Relaxed structures: NbTe4

In NbTe4, one Nb atom in 6 was replaced by Fe, Co or Au. All runs used one cell of 30 atoms, in which the atoms and the lattice relaxed.

Fe substituting for Nb in NbTe4 (C2/c), 1 in 6, spin-polarized, relaxed in PBEsol:
{"group": "C2", "cell": {"a": 16.361, "b": 9.185, "c": 11.474, "beta": 92.7}, "sites": [["Fe", "2a", 0, 0.9173, 0], ["Nb", "2b", 0, 0.4131, 0.5], ["Nb", "4c", 0.1589, 0.4162, 0.3384], ["Nb", "4c", 0.1823, 0.9189, 0.8183], ["Te", "4c", 0.001, 0.5053, 0.7384], ["Te", "4c", 0.0131, 0.8271, 0.7666], ["Te", "4c", 0.0495, 0.1763, 0.358], ["Te", "4c", 0.0566, 0.1368, 0.8546], ["Te", "4c", 0.1112, 0.6524, 0.4792], ["Te", "4c", 0.1146, 0.6989, 0.9734], ["Te", "4c", 0.1583, 0.0076, 0.0602], ["Te", "4c", 0.162, 0.324, 0.5754], ["Te", "4c", 0.1633, 0.3299, 0.095], ["Te", "4c", 0.1767, 0.0062, 0.5848], ["Te", "4c", 0.2124, 0.658, 0.1951], ["Te", "4c", 0.2272, 0.6773, 0.6872]]}

Co substituting for Nb in NbTe4 (C2/c), 1 in 6, spin-polarized, relaxed in PBEsol:
{"group": "C2", "cell": {"a": 16.392, "b": 9.172, "c": 11.486, "beta": 92.84}, "sites": [["Co", "2a", 0, 0.9189, 0], ["Nb", "2b", 0, 0.4122, 0.5], ["Nb", "4c", 0.1596, 0.4159, 0.3376], ["Nb", "4c", 0.1832, 0.919, 0.8172], ["Te", "4c", 0.0007, 0.5048, 0.7379], ["Te", "4c", 0.0136, 0.8281, 0.7695], ["Te", "4c", 0.0502, 0.1755, 0.3582], ["Te", "4c", 0.0564, 0.1347, 0.8549], ["Te", "4c", 0.1112, 0.6518, 0.4787], ["Te", "4c", 0.1139, 0.7019, 0.9733], ["Te", "4c", 0.1567, 0.0075, 0.0587], ["Te", "4c", 0.162, 0.3234, 0.575], ["Te", "4c", 0.1629, 0.3306, 0.0943], ["Te", "4c", 0.1766, 0.0057, 0.5839], ["Te", "4c", 0.2124, 0.6592, 0.1956], ["Te", "4c", 0.227, 0.6764, 0.6866]]}

Au substituting for Nb in NbTe4 (C2/c), 1 in 6, relaxed in PBEsol:
{"group": "C2", "cell": {"a": 16.469, "b": 9.186, "c": 11.775, "beta": 93.94}, "sites": [["Au", "2a", 0, 0.0442, 0], ["Nb", "2b", 0, 0.4053, 0.5], ["Nb", "4c", 0.1551, 0.4106, 0.3403], ["Nb", "4c", 0.1868, 0.9135, 0.8076], ["Te", "4c", 0.0057, 0.5005, 0.732], ["Te", "4c", 0.0183, 0.8145, 0.7578], ["Te", "4c", 0.0501, 0.1681, 0.3656], ["Te", "4c", 0.0712, 0.1459, 0.8214], ["Te", "4c", 0.1103, 0.6454, 0.4794], ["Te", "4c", 0.1152, 0.7065, 0.9644], ["Te", "4c", 0.1615, 0.3277, 0.099], ["Te", "4c", 0.1616, 0.0083, 0.048], ["Te", "4c", 0.1631, 0.3151, 0.5721], ["Te", "4c", 0.1816, 0.9967, 0.58], ["Te", "4c", 0.2057, 0.651, 0.1963], ["Te", "4c", 0.2302, 0.6715, 0.6828]]}
